Relaxed structures from a DFT study of B on Zn's site in ZnO (P63mc)

They can include metastable forms and reference structures, such as a clean host or a free molecule. Learned potentials proposed many of the starting structures, and made any amorphous part.

A periodic cell (BO36Zn35, charge +1), relaxed in r2SCAN:
72
Lattice="9.7064 0 0 4.8532 8.406 0 0 0 10.4233" pbc="T T T"
B 9.72 1.875 0.016
Zn 9.725 7.481 0.023
O 9.705 1.864 1.543
O 3.227 1.865 1.957
O 6.476 1.866 1.957
O 4.849 4.665 1.974
O 8.085 4.658 1.959
O 11.32 4.657 1.96
O 6.463 7.469 1.957
O 9.705 7.466 1.995
O 12.945 7.471 1.958
Zn 1.585 0.942 2.518
Zn 8.112 0.943 2.521
Zn 9.701 3.696 2.521
Zn 4.85 0.933 2.617
Zn 3.232 3.729 2.625
Zn 6.464 3.73 2.626
Zn 4.849 6.53 2.625
Zn 8.079 6.528 2.618
Zn 11.325 6.527 2.619
O 1.613 0.95 4.493
O 8.119 0.951 4.497
O 9.718 3.722 4.497
O 4.868 0.953 4.597
O 3.235 3.734 4.601
O 6.497 3.736 4.601
O 8.095 6.541 4.598
O 11.348 6.539 4.599
O 4.867 6.561 4.6
Zn 3.225 1.857 5.218
Zn 6.511 1.86 5.221
Zn 9.721 1.875 5.18
Zn 4.867 4.679 5.19
Zn 8.13 4.667 5.22
Zn 11.311 4.664 5.219
Zn 6.49 7.509 5.219
Zn 9.723 7.481 5.212
Zn 12.955 7.508 5.22
O 9.704 1.863 7.14
O 3.197 1.835 7.221
O 6.505 1.836 7.224
O 8.125 4.648 7.224
O 11.281 4.648 7.223
O 4.849 4.665 7.173
O 6.474 7.511 7.222
O 9.705 7.466 7.196
O 12.935 7.512 7.223
Zn 4.85 0.925 7.819
Zn 3.231 3.728 7.788
Zn 6.465 3.73 7.789
Zn 4.849 6.532 7.788
Zn 8.086 6.533 7.82
Zn 11.319 6.533 7.821
Zn 1.559 0.958 7.89
Zn 8.139 0.959 7.892
Zn 9.701 3.668 7.888
O 4.867 0.958 9.813
O 3.244 3.739 9.768
O 6.489 3.743 9.768
O 8.091 6.537 9.815
O 11.353 6.534 9.815
O 4.869 6.55 9.768
O 1.277 1.149 9.935
O 8.456 1.146 9.935
O 9.723 3.332 9.936
Zn 3.201 1.895 10.419
Zn 6.532 1.899 10.42
Zn 8.11 4.628 10.421
Zn 11.33 4.623 10.421
Zn 4.867 4.679 10.416
Zn 6.447 7.506 10.42
Zn 12.998 7.506 10.421

A periodic cell (BO70Zn69, charge +1), relaxed in r2SCAN:
140
Lattice="9.7064 5.604 -5.2116 3.2355 11.208 5.2116 11.3242 -2.802 5.2116" pbc="T T T"
O 9.703 7.471 -3.678
O 11.313 4.683 -3.254
O 8.114 4.687 -3.246
Zn 8.125 6.56 -2.685
Zn 11.282 6.559 -2.694
Zn 6.486 3.745 -2.616
Zn 9.714 3.715 -2.595
O 8.119 6.556 -0.712
O 11.295 6.556 -0.721
O 9.708 9.307 -0.72
O 6.476 3.741 -0.642
O 9.718 3.73 -0.623
O 12.968 3.74 -0.618
O 16.275 3.756 -0.622
O 14.558 6.533 -0.648
O 12.945 9.343 -0.643
O 11.319 12.144 -0.649
Zn 3.148 1.888 -0.011
Zn 6.425 1.867 -0.028
Zn 9.701 1.858 0.016
Zn 12.936 1.869 0.022
Zn 4.855 4.67 -0.017
Zn 8.097 4.688 -0.03
Zn 11.338 4.695 -0.026
Zn 14.607 4.667 -0.009
Zn 17.883 4.701 0.002
Zn 6.49 7.47 -0.03
Zn 9.711 7.475 0.014
Zn 12.93 7.463 -0.035
Zn 16.174 7.473 -0.023
Zn 8.116 10.273 -0.025
Zn 11.31 10.27 -0.035
Zn 14.572 10.282 -0.019
Zn 12.941 13.074 -0.023
O 12.938 7.467 1.947
O 11.318 10.274 1.947
O 4.859 -0.938 1.978
O 9.737 1.842 2.013
O 12.908 1.844 2.02
O 3.209 1.873 1.952
O 6.458 1.865 1.953
O 16.186 1.873 1.972
O 1.608 4.645 1.952
O 4.856 4.672 1.96
O 8.102 4.674 1.953
O 11.327 4.682 1.956
O 14.563 4.663 1.976
O 17.82 4.685 1.966
O 6.48 7.483 1.953
O 9.707 7.473 1.976
O 16.171 7.47 1.96
O 19.417 7.456 1.958
O 8.101 10.271 1.957
O 14.563 10.278 1.965
O 17.81 10.272 1.97
O 9.702 13.084 1.975
O 12.936 13.074 1.96
O 16.182 13.091 1.97
Zn 21.027 6.492 2.519
Zn 4.837 0.936 2.586
Zn 8.075 0.94 2.577
Zn 14.571 0.94 2.583
Zn 3.247 3.743 2.599
Zn 6.48 3.739 2.582
Zn 9.716 3.732 2.586
Zn 12.936 3.736 2.593
Zn 16.192 3.743 2.596
Zn 4.859 6.545 2.581
Zn 8.085 6.536 2.604
Zn 11.331 6.543 2.61
Zn 14.553 6.54 2.604
Zn 17.779 6.555 2.616
Zn 9.715 9.343 2.609
Zn 12.94 9.339 2.579
Zn 16.184 9.342 2.592
Zn 19.418 9.332 2.611
Zn 6.472 9.35 2.586
Zn 8.086 12.137 2.592
Zn 11.322 12.136 2.603
Zn 14.564 12.149 2.591
Zn 17.789 12.139 2.617
Zn 16.173 14.953 2.611
Zn 11.321 0.873 2.661
O 8.098 0.933 4.558
O 14.551 0.929 4.563
O 12.903 3.649 4.58
O 6.486 3.737 4.562
O 9.737 3.659 4.575
O 16.184 3.736 4.571
O 8.083 6.535 4.581
O 11.325 6.528 4.592
O 14.547 6.519 4.593
O 4.861 6.551 4.562
O 17.795 6.551 4.588
O 3.239 9.35 4.558
O 9.697 9.347 4.592
O 12.932 9.335 4.563
O 16.185 9.334 4.574
O 6.419 9.406 4.575
O 19.429 9.36 4.593
O 11.301 12.14 4.593
O 17.806 12.149 4.608
O 7.994 12.152 4.579
O 14.558 12.153 4.573
O 21.096 12.218 4.589
O 10.066 -1.659 4.718
O 12.577 -1.66 4.716
O 11.321 0.516 4.716
B 11.322 -0.933 5.218
Zn 9.729 1.793 5.202
Zn 12.915 1.782 5.2
Zn 14.536 4.63 5.184
Zn 8.114 4.652 5.201
Zn 11.32 4.656 5.21
Zn 6.467 7.503 5.2
Zn 9.7 7.469 5.216
Zn 12.939 7.48 5.228
Zn 16.166 7.473 5.227
Zn 4.799 10.333 5.202
Zn 8.074 10.278 5.21
Zn 11.329 10.268 5.228
Zn 14.558 10.275 5.17
Zn 17.793 10.268 5.233
Zn 21.052 10.317 5.201
Zn 19.434 13.09 5.207
Zn 22.719 13.138 5.213
O 14.557 10.273 7.147
O 11.322 4.679 7.19
O 14.55 4.661 7.165
O 9.703 7.471 7.197
O 12.946 7.515 7.225
O 16.17 7.513 7.224
O 11.363 10.257 7.225
O 17.757 10.257 7.231
Zn 12.934 3.721 7.797
Zn 11.329 6.548 7.814
Zn 14.558 6.524 7.788
Zn 9.717 9.34 7.814
Zn 12.991 9.369 7.875
Zn 16.123 9.368 7.873

A periodic cell (BO36Zn35, charge +1), relaxed in HSE06:
72
Lattice="9.7064 0 0 4.8532 8.406 0 0 0 10.4233" pbc="T T T"
Zn 3.199 1.899 0.002
Zn 6.522 1.9 0.001
B 9.71 1.868 0.014
Zn 8.094 4.622 0.001
Zn 11.333 4.619 0.002
Zn 6.434 7.497 0.001
Zn 9.716 7.476 0.022
Zn 12.996 7.497 0.002
O 9.712 1.868 1.538
O 3.235 1.871 1.959
O 6.481 1.872 1.958
O 4.857 4.669 1.98
O 8.091 4.663 1.958
O 11.329 4.663 1.959
O 6.469 7.474 1.958
O 9.711 7.472 1.994
O 12.953 7.474 1.959
Zn 1.6 0.945 2.512
Zn 8.112 0.944 2.513
Zn 9.709 3.71 2.512
Zn 4.857 0.938 2.616
Zn 3.24 3.735 2.625
Zn 6.472 3.736 2.624
Zn 4.856 6.534 2.624
Zn 8.088 6.534 2.615
Zn 11.332 6.534 2.615
O 1.606 0.946 4.492
O 8.114 0.947 4.493
O 9.713 3.717 4.493
O 4.861 0.946 4.6
O 3.23 3.731 4.604
O 6.49 3.731 4.603
O 8.088 6.536 4.6
O 11.34 6.535 4.6
O 4.86 6.554 4.603
Zn 3.22 1.854 5.216
Zn 6.502 1.855 5.216
Zn 9.715 1.871 5.176
Zn 4.861 4.673 5.196
Zn 8.122 4.662 5.216
Zn 11.306 4.661 5.216
Zn 6.482 7.503 5.217
Zn 9.715 7.475 5.213
Zn 12.948 7.503 5.217
O 9.71 1.867 7.137
O 3.203 1.842 7.226
O 6.511 1.843 7.225
O 4.856 4.669 7.18
O 8.132 4.651 7.225
O 11.288 4.651 7.225
O 6.479 7.515 7.226
O 9.71 7.471 7.2
O 12.942 7.514 7.226
Zn 4.857 0.931 7.817
Zn 3.238 3.734 7.791
Zn 6.473 3.736 7.791
Zn 4.856 6.535 7.792
Zn 8.093 6.537 7.816
Zn 11.326 6.537 7.817
Zn 1.563 0.966 7.879
Zn 8.149 0.966 7.877
Zn 9.709 3.668 7.877
O 4.86 0.953 9.816
O 3.238 3.736 9.774
O 6.482 3.737 9.774
O 4.862 6.544 9.775
O 8.082 6.532 9.817
O 11.346 6.531 9.816
O 1.266 1.146 9.936
O 8.449 1.141 9.933
O 9.715 3.323 9.936
Zn 4.86 4.672 10.421

A periodic cell (BO36Zn35, net moment 1 μB), relaxed in HSE06:
72
Lattice="9.7064 0 0 4.8532 8.406 0 0 0 10.4233" pbc="T T T"
B 9.714 1.868 0.011
Zn 9.714 7.473 0.018
O 9.71 1.868 1.535
O 3.234 1.871 1.958
O 6.482 1.871 1.957
O 4.857 4.668 1.979
O 8.092 4.66 1.956
O 11.329 4.66 1.958
O 6.468 7.473 1.956
O 9.711 7.471 1.993
O 12.953 7.474 1.957
Zn 1.598 0.945 2.51
Zn 8.114 0.944 2.512
Zn 9.709 3.706 2.51
Zn 4.857 0.938 2.61
Zn 3.24 3.735 2.623
Zn 6.473 3.735 2.621
Zn 4.856 6.534 2.62
Zn 8.087 6.532 2.609
Zn 11.332 6.533 2.61
O 1.604 0.944 4.49
O 8.112 0.944 4.491
O 9.711 3.715 4.49
O 4.859 0.944 4.595
O 3.229 3.729 4.602
O 6.487 3.729 4.6
O 8.086 6.533 4.594
O 11.338 6.533 4.594
O 4.858 6.551 4.599
Zn 3.218 1.851 5.216
Zn 6.5 1.853 5.216
Zn 9.713 1.869 5.176
Zn 4.859 4.671 5.197
Zn 8.12 4.659 5.216
Zn 11.304 4.659 5.215
Zn 6.48 7.5 5.215
Zn 9.713 7.473 5.208
Zn 12.946 7.5 5.215
O 9.71 1.867 7.136
O 3.203 1.843 7.222
O 6.51 1.844 7.222
O 4.856 4.669 7.18
O 8.132 4.65 7.222
O 11.289 4.65 7.221
O 6.477 7.514 7.221
O 9.71 7.471 7.193
O 12.943 7.513 7.22
Zn 4.856 0.929 7.818
Zn 3.237 3.734 7.793
Zn 6.474 3.735 7.793
Zn 4.856 6.536 7.794
Zn 8.093 6.538 7.817
Zn 11.325 6.538 7.817
Zn 1.564 0.965 7.881
Zn 8.146 0.964 7.879
Zn 9.709 3.669 7.883
O 4.858 0.951 9.815
O 3.236 3.734 9.776
O 6.482 3.735 9.776
O 4.859 6.543 9.777
O 8.08 6.53 9.815
O 11.344 6.53 9.814
O 1.261 1.144 9.935
O 8.449 1.139 9.933
O 9.712 3.314 9.937
Zn 3.199 1.893 10.422
Zn 6.525 1.89 10.419
Zn 8.099 4.621 10.42
Zn 11.33 4.622 10.421
Zn 4.86 4.671 10.419
Zn 6.436 7.501 10.419
Zn 12.991 7.505 10.418

A periodic cell (BO36Zn35, charge +1), relaxed in DD-RSH-CAM:
72
Lattice="9.7064 0 0 4.8532 8.406 0 0 0 10.4233" pbc="T T T"
Zn 3.2 1.906 0.006
Zn 6.519 1.907 0.005
B 9.711 1.868 0.014
Zn 8.085 4.618 0.006
Zn 11.34 4.617 0.006
Zn 4.859 4.671 -0.001
Zn 6.427 7.49 0.006
Zn 9.715 7.474 0.023
Zn 13.001 7.491 0.006
O 9.712 1.869 1.536
O 3.236 1.873 1.961
O 6.48 1.874 1.96
O 4.857 4.67 1.983
O 8.09 4.664 1.96
O 11.331 4.663 1.961
O 6.469 7.473 1.96
O 9.712 7.472 1.994
O 12.954 7.473 1.96
Zn 1.607 0.942 2.506
Zn 8.106 0.941 2.507
Zn 9.71 3.719 2.506
Zn 4.857 0.938 2.615
Zn 3.241 3.736 2.624
Zn 6.472 3.737 2.624
Zn 4.857 6.534 2.624
Zn 8.09 6.535 2.614
Zn 11.332 6.535 2.614
O 1.605 0.946 4.491
O 8.114 0.947 4.491
O 9.712 3.716 4.491
O 4.86 0.943 4.602
O 3.23 3.731 4.605
O 6.488 3.731 4.604
O 8.088 6.536 4.601
O 11.338 6.536 4.601
O 4.859 6.552 4.605
Zn 3.22 1.854 5.213
Zn 6.5 1.855 5.213
Zn 9.714 1.87 5.172
Zn 4.86 4.671 5.198
Zn 8.12 4.66 5.213
Zn 11.307 4.66 5.213
Zn 6.48 7.501 5.213
Zn 9.714 7.474 5.213
Zn 12.947 7.501 5.213
O 9.711 1.868 7.132
O 3.204 1.844 7.227
O 6.512 1.845 7.226
O 4.857 4.67 7.182
O 8.132 4.651 7.226
O 11.29 4.65 7.226
O 6.478 7.515 7.227
O 9.711 7.472 7.203
O 12.945 7.514 7.227
Zn 4.857 0.933 7.816
Zn 3.24 3.736 7.794
Zn 6.474 3.737 7.794
Zn 4.857 6.535 7.794
Zn 8.094 6.538 7.815
Zn 11.328 6.538 7.816
Zn 1.56 0.97 7.87
Zn 8.154 0.969 7.868
Zn 9.71 3.664 7.868
O 4.86 0.951 9.818
O 3.24 3.736 9.776
O 6.479 3.737 9.776
O 4.861 6.541 9.777
O 8.081 6.531 9.818
O 11.345 6.531 9.817
O 1.263 1.146 9.937
O 8.453 1.142 9.934
O 9.714 3.32 9.937

A periodic cell (BO36Zn35, net moment 1 μB), relaxed in DD-RSH-CAM:
72
Lattice="9.7064 0 0 4.8532 8.406 0 0 0 10.4233" pbc="T T T"
Zn 3.2 1.9 0.002
Zn 6.523 1.897 0
B 9.714 1.869 0.011
Zn 8.089 4.618 0.001
Zn 11.337 4.62 0.002
Zn 6.429 7.495 0.001
Zn 9.713 7.472 0.019
Zn 12.996 7.499 0
O 9.71 1.868 1.533
O 3.235 1.873 1.96
O 6.481 1.873 1.959
O 4.857 4.668 1.982
O 8.091 4.661 1.959
O 11.331 4.661 1.959
O 6.468 7.472 1.958
O 9.711 7.471 1.994
O 12.955 7.472 1.959
Zn 1.605 0.942 2.504
Zn 8.108 0.941 2.506
Zn 9.71 3.714 2.504
Zn 4.858 0.938 2.609
Zn 3.241 3.735 2.622
Zn 6.473 3.736 2.621
Zn 4.857 6.534 2.62
Zn 8.089 6.533 2.608
Zn 11.332 6.534 2.609
O 1.603 0.944 4.488
O 8.112 0.944 4.49
O 9.711 3.714 4.489
O 4.858 0.942 4.596
O 3.229 3.729 4.603
O 6.486 3.729 4.602
O 4.858 6.549 4.601
O 8.086 6.533 4.595
O 11.336 6.533 4.595
Zn 3.219 1.852 5.212
Zn 6.498 1.853 5.212
Zn 9.712 1.868 5.172
Zn 4.859 4.67 5.198
Zn 8.118 4.659 5.212
Zn 11.305 4.659 5.212
Zn 6.479 7.499 5.212
Zn 9.712 7.472 5.209
Zn 12.945 7.499 5.212
O 9.71 1.867 7.132
O 3.204 1.845 7.223
O 6.51 1.846 7.223
O 8.131 4.65 7.223
O 11.291 4.65 7.222
O 4.857 4.669 7.181
O 6.476 7.513 7.222
O 9.711 7.472 7.196
O 12.945 7.512 7.221
Zn 4.856 0.931 7.817
Zn 3.239 3.735 7.795
Zn 6.474 3.735 7.796
Zn 4.857 6.536 7.797
Zn 8.094 6.538 7.816
Zn 11.326 6.538 7.816
Zn 1.561 0.968 7.872
Zn 8.151 0.967 7.871
Zn 9.71 3.665 7.873
O 4.858 0.95 9.816
O 3.238 3.735 9.778
O 6.479 3.735 9.778
O 4.859 6.54 9.779
O 8.079 6.53 9.816
O 11.344 6.53 9.816
O 1.257 1.145 9.936
O 8.453 1.141 9.935
O 9.711 3.311 9.938
Zn 4.86 4.67 10.421
